Relaxed structures: SnO2

Shear strain was applied to SnO2 between [010] and [100]. The strain is the decrease of the right angle between them, in hundredths of a radian. Only the atoms relaxed in the strained cells.

SnO2 (Pbcn), +1.8% shear strain between [010] and [100], relaxed in r2SCAN (our DFT code):
{"group": "P2_1/c", "cell": {"a": 4.732, "b": 5.238, "c": 7.376, "beta": 128.87}, "sites": [["O", "4e", 0.1223, 0.0774, 0.3919], ["O", "4e", 0.3363, 0.5803, 0.6071], ["Sn", "4e", 0.1679, 0.2498, 0.6652]]}

SnO2 (Pbcn), +1.8% shear strain between [010] and [100], relaxed in PBEsol (our DFT code):
{"group": "P2_1/c", "cell": {"a": 4.743, "b": 5.248, "c": 7.389, "beta": 128.9}, "sites": [["O", "4e", 0.1256, 0.0761, 0.3939], ["O", "4e", 0.3352, 0.5793, 0.605], ["Sn", "4e", 0.1692, 0.2498, 0.6665]]}

SnO2 (Pbcn), +1.8% shear strain between [010] and [100], relaxed in rev-vdW-DF2 (CP2K):
{"group": "P2_1/c", "cell": {"a": 4.811, "b": 5.326, "c": 7.497, "beta": 128.88}, "sites": [["O", "4e", 0.1306, 0.0739, 0.3978], ["O", "4e", 0.3331, 0.5761, 0.6013], ["Sn", "4e", 0.175, 0.2495, 0.6723]]}

SnO2 (Pbcn), +3.6% shear strain between [010] and [100], relaxed in r2SCAN (our DFT code):
{"group": "P2_1/c", "cell": {"a": 4.733, "b": 5.238, "c": 7.31, "beta": 128.25}, "sites": [["O", "4e", 0.1225, 0.0758, 0.3914], ["O", "4e", 0.3353, 0.5816, 0.6066], ["Sn", "4e", 0.1708, 0.2496, 0.6653]]}

SnO2 (Pbcn), +3.6% shear strain between [010] and [100], relaxed in PBEsol (our DFT code):
{"group": "P2_1/c", "cell": {"a": 4.744, "b": 5.248, "c": 7.323, "beta": 128.28}, "sites": [["O", "4e", 0.1259, 0.0744, 0.3935], ["O", "4e", 0.3341, 0.5807, 0.6044], ["Sn", "4e", 0.1722, 0.2495, 0.6666]]}

SnO2 (Pbcn), +3.6% shear strain between [010] and [100], relaxed in rev-vdW-DF2 (CP2K):
{"group": "P2_1/c", "cell": {"a": 4.811, "b": 5.326, "c": 7.43, "beta": 128.26}, "sites": [["O", "4e", 0.1311, 0.0724, 0.3975], ["O", "4e", 0.3322, 0.5772, 0.6008], ["Sn", "4e", 0.178, 0.2491, 0.6725]]}

SnO2 (Pbcn), +5.4% shear strain between [010] and [100], relaxed in r2SCAN (our DFT code):
{"group": "P2_1/c", "cell": {"a": 4.734, "b": 5.238, "c": 7.245, "beta": 127.63}, "sites": [["O", "4e", 0.1228, 0.0741, 0.3909], ["O", "4e", 0.3343, 0.5829, 0.606], ["Sn", "4e", 0.1738, 0.2493, 0.6656]]}

SnO2 (Pbcn), +5.4% shear strain between [010] and [100], relaxed in PBEsol (our DFT code):
{"group": "P2_1/c", "cell": {"a": 4.745, "b": 5.248, "c": 7.257, "beta": 127.66}, "sites": [["O", "4e", 0.1263, 0.0726, 0.393], ["O", "4e", 0.333, 0.582, 0.6038], ["Sn", "4e", 0.1752, 0.2493, 0.6669]]}

SnO2 (Pbcn), +5.4% shear strain between [010] and [100], relaxed in r2SCAN+D3(BJ)-ATM (our DFT code):
{"group": "P2_1/c", "cell": {"a": 4.725, "b": 5.229, "c": 7.231, "beta": 127.64}, "sites": [["O", "4e", 0.1236, 0.0738, 0.3913], ["O", "4e", 0.3342, 0.5828, 0.6055], ["Sn", "4e", 0.174, 0.2493, 0.6658]]}

SnO2 (Pbcn), +5.4% shear strain between [010] and [100], relaxed in rev-vdW-DF2 (CP2K):
{"group": "P2_1/c", "cell": {"a": 4.812, "b": 5.326, "c": 7.363, "beta": 127.65}, "sites": [["O", "4e", 0.1314, 0.071, 0.397], ["O", "4e", 0.3313, 0.5782, 0.6002], ["Sn", "4e", 0.1813, 0.2485, 0.6728]]}
